Relaxed structures: Na2AcLuSe4

In Na2AcLuSe4, every Se atom was replaced by S or Te. Each began in the structure of Na2AcLuSe4, and the atoms and the lattice relaxed within its symmetry.

Na2AcLuSe4 (P2/m), relaxed in HSE06 (our DFT code):
{"group": "P2/m", "cell": {"a": 7.42, "b": 4.28, "c": 7.439, "beta": 109.55}, "sites": [["Ac", "1g", 0.5, 0, 0.5], ["Lu", "1e", 0.5, 0.5, 0], ["Na", "1a", 0, 0, 0], ["Na", "1f", 0, 0.5, 0.5], ["Se", "2m", 0.2706, 0, 0.7754], ["Se", "2n", 0.2608, 0.5, 0.2309]]}

Na2AcLuSe4 (P2/m), relaxed in r2SCAN+SOC (our DFT code):
{"group": "P2/m", "cell": {"a": 7.385, "b": 4.271, "c": 7.435, "beta": 109.57}, "sites": [["Ac", "1g", 0.5, 0, 0.5], ["Lu", "1e", 0.5, 0.5, 0], ["Na", "1a", 0, 0, 0], ["Na", "1f", 0, 0.5, 0.5], ["Se", "2m", 0.2698, 0, 0.7761], ["Se", "2n", 0.2593, 0.5, 0.2292]]}

Na2AcLuSe4 (P2/m), relaxed in rMS-RPBEl (VASP):
{"group": "P2/m", "cell": {"a": 7.493, "b": 4.288, "c": 7.554, "beta": 109.3}, "sites": [["Ac", "1g", 0.5, 0, 0.5], ["Lu", "1f", 0, 0.5, 0.5], ["Na", "1a", 0, 0, 0], ["Na", "1e", 0.5, 0.5, 0], ["Se", "2m", 0.2232, 0, 0.7245], ["Se", "2n", 0.2319, 0.5, 0.2659]]}

Na2AcLuS4 (P2/m), relaxed in PBEsol (our DFT code):
{"group": "P2/m", "cell": {"a": 7.018, "b": 4.081, "c": 7.112, "beta": 109.76}, "sites": [["Ac", "1g", 0.5, 0, 0.5], ["Lu", "1e", 0.5, 0.5, 0], ["Na", "1a", 0, 0, 0], ["Na", "1f", 0, 0.5, 0.5], ["S", "2m", 0.2734, 0, 0.7774], ["S", "2n", 0.2633, 0.5, 0.2289]]}

Na2AcLuS4 (P2/m), relaxed in r2SCAN (our DFT code):
{"group": "P2/m", "cell": {"a": 7.071, "b": 4.119, "c": 7.181, "beta": 109.8}, "sites": [["Ac", "1g", 0.5, 0, 0.5], ["Lu", "1e", 0.5, 0.5, 0], ["Na", "1a", 0, 0, 0], ["Na", "1f", 0, 0.5, 0.5], ["S", "2m", 0.2725, 0, 0.777], ["S", "2n", 0.2627, 0.5, 0.2287]]}

Na2AcLuS4 (P2/m), relaxed in r2SCAN+SOC (our DFT code):
{"group": "P2/m", "cell": {"a": 7.07, "b": 4.115, "c": 7.176, "beta": 109.79}, "sites": [["Ac", "1g", 0.5, 0, 0.5], ["Lu", "1e", 0.5, 0.5, 0], ["Na", "1a", 0, 0, 0], ["Na", "1f", 0, 0.5, 0.5], ["S", "2m", 0.2726, 0, 0.777], ["S", "2n", 0.2628, 0.5, 0.2287]]}

Na2AcLuS4 (P2/m), relaxed in rMS-RPBEl (VASP):
{"group": "P2/m", "cell": {"a": 7.205, "b": 4.15, "c": 7.22, "beta": 109.35}, "sites": [["Ac", "1g", 0.5, 0, 0.5], ["Lu", "1f", 0, 0.5, 0.5], ["Na", "1a", 0, 0, 0], ["Na", "1e", 0.5, 0.5, 0], ["S", "2m", 0.2214, 0, 0.7219], ["S", "2n", 0.2326, 0.5, 0.2689]]}

Na2AcLuTe4 (P2/m), relaxed in PBEsol (our DFT code):
{"group": "P2/m", "cell": {"a": 7.83, "b": 4.502, "c": 7.881, "beta": 109.26}, "sites": [["Ac", "1g", 0.5, 0, 0.5], ["Lu", "1f", 0, 0.5, 0.5], ["Na", "1a", 0, 0, 0], ["Na", "1e", 0.5, 0.5, 0], ["Te", "2m", 0.2246, 0, 0.7328], ["Te", "2n", 0.2294, 0.5, 0.2552]]}

Na2AcLuTe4 (P2/m), relaxed in r2SCAN (our DFT code):
{"group": "P2/m", "cell": {"a": 7.935, "b": 4.559, "c": 7.97, "beta": 109.27}, "sites": [["Ac", "1g", 0.5, 0, 0.5], ["Lu", "1f", 0, 0.5, 0.5], ["Na", "1a", 0, 0, 0], ["Na", "1e", 0.5, 0.5, 0], ["Te", "2m", 0.2249, 0, 0.7325], ["Te", "2n", 0.23, 0.5, 0.2558]]}

Na2AcLuTe4 (P2/m), relaxed in r2SCAN+SOC (our DFT code):
{"group": "P2/m", "cell": {"a": 7.929, "b": 4.555, "c": 7.97, "beta": 109.24}, "sites": [["Ac", "1g", 0.5, 0, 0.5], ["Lu", "1f", 0, 0.5, 0.5], ["Na", "1a", 0, 0, 0], ["Na", "1e", 0.5, 0.5, 0], ["Te", "2m", 0.2248, 0, 0.7324], ["Te", "2n", 0.23, 0.5, 0.2558]]}

Na2AcLuTe4 (P2/m), relaxed in rMS-RPBEl (VASP):
{"group": "P2/m", "cell": {"a": 7.964, "b": 4.586, "c": 8.109, "beta": 109.09}, "sites": [["Ac", "1g", 0.5, 0, 0.5], ["Lu", "1f", 0, 0.5, 0.5], ["Na", "1a", 0, 0, 0], ["Na", "1e", 0.5, 0.5, 0], ["Te", "2m", 0.2232, 0, 0.7267], ["Te", "2n", 0.2324, 0.5, 0.2623]]}

Na2AcLuTe4 (P2/m), relaxed in MN15 (VASP):
{"group": "P2/m", "cell": {"a": 7.864, "b": 4.531, "c": 7.937, "beta": 109.11}, "sites": [["Ac", "1g", 0.5, 0, 0.5], ["Lu", "1f", 0, 0.5, 0.5], ["Na", "1a", 0, 0, 0], ["Na", "1e", 0.5, 0.5, 0], ["Te", "2m", 0.2241, 0, 0.7317], ["Te", "2n", 0.231, 0.5, 0.2565]]}

Na2AcLuS4 (P2/m), held on the lattice of Na2AcLuSe4, relaxed in HSE06 (our DFT code):
{"group": "P2/m", "cell": {"a": 7.42, "b": 4.28, "c": 7.439, "beta": 109.55}, "sites": [["Ac", "1g", 0.5, 0, 0.5], ["Lu", "1e", 0.5, 0.5, 0], ["Na", "1a", 0, 0, 0], ["Na", "1f", 0, 0.5, 0.5], ["S", "2m", 0.2864, 0, 0.7804], ["S", "2n", 0.2799, 0.5, 0.2363]]}

Na2AcLuS4 (P2/m), held on the lattice of Na2AcLuSe4, relaxed in PBEsol (our DFT code):
{"group": "P2/m", "cell": {"a": 7.327, "b": 4.234, "c": 7.364, "beta": 109.56}, "sites": [["Ac", "1g", 0.5, 0, 0.5], ["Lu", "1e", 0.5, 0.5, 0], ["Na", "1a", 0, 0, 0], ["Na", "1f", 0, 0.5, 0.5], ["S", "2m", 0.2865, 0, 0.7816], ["S", "2n", 0.2789, 0.5, 0.2346]]}

Na2AcLuS4 (P2/m), held on the lattice of Na2AcLuSe4, relaxed in r2SCAN (our DFT code):
{"group": "P2/m", "cell": {"a": 7.385, "b": 4.275, "c": 7.44, "beta": 109.59}, "sites": [["Ac", "1g", 0.5, 0, 0.5], ["Lu", "1e", 0.5, 0.5, 0], ["Na", "1a", 0, 0, 0], ["Na", "1f", 0, 0.5, 0.5], ["S", "2m", 0.2852, 0, 0.7812], ["S", "2n", 0.278, 0.5, 0.2341]]}

Na2AcLuS4 (P2/m), held on the lattice of Na2AcLuSe4, relaxed in r2SCAN+SOC (our DFT code):
{"group": "P2/m", "cell": {"a": 7.385, "b": 4.271, "c": 7.435, "beta": 109.57}, "sites": [["Ac", "1g", 0.5, 0, 0.5], ["Lu", "1e", 0.5, 0.5, 0], ["Na", "1a", 0, 0, 0], ["Na", "1f", 0, 0.5, 0.5], ["S", "2m", 0.2853, 0, 0.7812], ["S", "2n", 0.2781, 0.5, 0.2341]]}

Na2AcLuS4 (P2/m), held on the lattice of Na2AcLuSe4, relaxed in rMS-RPBEl (VASP):
{"group": "P2/m", "cell": {"a": 7.493, "b": 4.288, "c": 7.553, "beta": 109.31}, "sites": [["Ac", "1g", 0.5, 0, 0.5], ["Lu", "1f", 0, 0.5, 0.5], ["Na", "1a", 0, 0, 0], ["Na", "1e", 0.5, 0.5, 0], ["S", "2m", 0.2186, 0, 0.7098], ["S", "2n", 0.2369, 0.5, 0.284]]}
